Relaxed structures from a DFT study of 3C-SiC (F-43m) with As on 1.56% of the Si sites (7.6×10²⁰ cm⁻³); periodic array of neutral dopants, at the undoped r2SCAN lattice

They can include metastable forms, forms that only their symmetry keeps from distorting, and reference structures, such as a clean host or a free molecule. Many lattices were held, and may come from another functional.

A doped cell (1 As, 64 C and 63 Si atoms), relaxed in r2SCAN on the undoped crystal's lattice:
128
Lattice="0 8.7134 8.7134 8.7134 0 8.7134 8.7134 8.7134 0" pbc="T T T"
As 0 0 0
C 1.114 1.114 1.114
C 3.269 3.269 1.092
C 5.444 5.444 1.092
C 7.599 7.599 1.114
C 3.269 1.092 3.269
C 1.092 3.269 3.269
C 5.446 3.268 3.268
C 3.268 5.446 3.268
C 7.621 5.444 3.269
C 5.444 7.621 3.269
C 9.803 7.623 3.268
C 7.623 9.803 3.268
Si 4.357 4.357 4.357
Si 6.535 6.535 4.361
Si 8.713 8.713 4.361
Si 10.891 10.891 4.361
C 5.444 1.092 5.444
C 3.268 3.268 5.446
C 7.621 3.269 5.444
C 1.092 5.444 5.444
C 5.446 5.446 5.446
C 9.802 5.446 5.446
C 3.269 7.621 5.444
C 7.625 7.625 5.446
C 11.981 7.625 5.446
C 5.446 9.802 5.446
C 9.802 9.802 5.446
C 7.625 11.981 5.446
Si 6.535 4.361 6.535
Si 4.361 6.535 6.535
Si 8.714 6.536 6.536
Si 6.536 8.714 6.536
Si 10.89 8.713 6.536
Si 8.713 10.89 6.536
Si 13.066 10.891 6.535
Si 10.891 13.066 6.535
C 7.599 1.114 7.599
C 5.444 3.269 7.621
C 9.803 3.268 7.623
C 3.269 5.444 7.621
C 7.625 5.446 7.625
C 11.981 5.446 7.625
C 1.114 7.599 7.599
C 5.446 7.625 7.625
C 9.802 7.624 7.624
C 14.158 7.623 7.623
C 3.268 9.803 7.623
C 7.624 9.802 7.624
C 11.981 9.802 7.625
C 5.446 11.981 7.625
C 9.802 11.981 7.625
C 7.623 14.158 7.623
Si 8.713 4.361 8.713
Si 6.536 6.536 8.714
Si 10.89 6.536 8.713
Si 4.361 8.713 8.713
Si 8.713 8.713 8.713
Si 13.066 8.713 8.713
Si 6.536 10.89 8.713
Si 10.89 10.89 8.714
Si 15.228 10.912 8.726
Si 8.713 13.066 8.713
Si 13.07 13.07 8.715
Si 10.912 15.228 8.726
C 7.623 3.268 9.803
C 5.446 5.446 9.802
C 9.802 5.446 9.802
C 3.268 7.623 9.803
C 7.624 7.624 9.802
C 11.981 7.625 9.802
C 5.446 9.802 9.802
C 9.802 9.802 9.802
C 14.158 9.803 9.803
C 7.625 11.981 9.802
C 11.981 11.981 9.802
C 9.803 14.158 9.803
Si 10.891 4.361 10.891
Si 8.713 6.536 10.89
Si 13.066 6.535 10.891
Si 6.536 8.713 10.89
Si 10.89 8.714 10.89
Si 15.228 8.726 10.912
Si 4.361 10.891 10.891
Si 8.714 10.89 10.89
Si 13.066 10.895 10.895
Si 17.414 10.912 10.912
Si 6.535 13.066 10.891
Si 10.895 13.066 10.895
Si 15.245 13.074 10.895
Si 8.726 15.228 10.912
Si 13.074 15.245 10.895
Si 10.912 17.414 10.912
C 7.625 5.446 11.981
C 5.446 7.625 11.981
C 9.802 7.625 11.981
C 7.625 9.802 11.981
C 11.981 9.802 11.981
C 9.802 11.981 11.981
C 14.159 11.981 11.981
C 11.981 14.159 11.981
Si 10.891 6.535 13.066
Si 8.713 8.713 13.066
Si 13.07 8.715 13.07
Si 6.535 10.891 13.066
Si 10.895 10.895 13.066
Si 15.245 10.895 13.074
Si 8.715 13.07 13.07
Si 13.07 13.07 13.07
Si 17.425 13.07 13.07
Si 10.895 15.245 13.074
Si 15.245 15.245 13.066
Si 13.07 17.425 13.07
C 7.623 7.623 14.158
C 9.803 9.803 14.158
C 11.981 11.981 14.159
C 14.159 14.159 14.159
Si 10.912 8.726 15.228
Si 8.726 10.912 15.228
Si 13.074 10.895 15.245
Si 10.895 13.074 15.245
Si 15.245 13.066 15.245
Si 13.066 15.245 15.245
Si 17.414 15.228 15.228
Si 15.228 17.414 15.228
Si 10.912 10.912 17.414
Si 13.07 13.07 17.425
Si 15.228 15.228 17.414
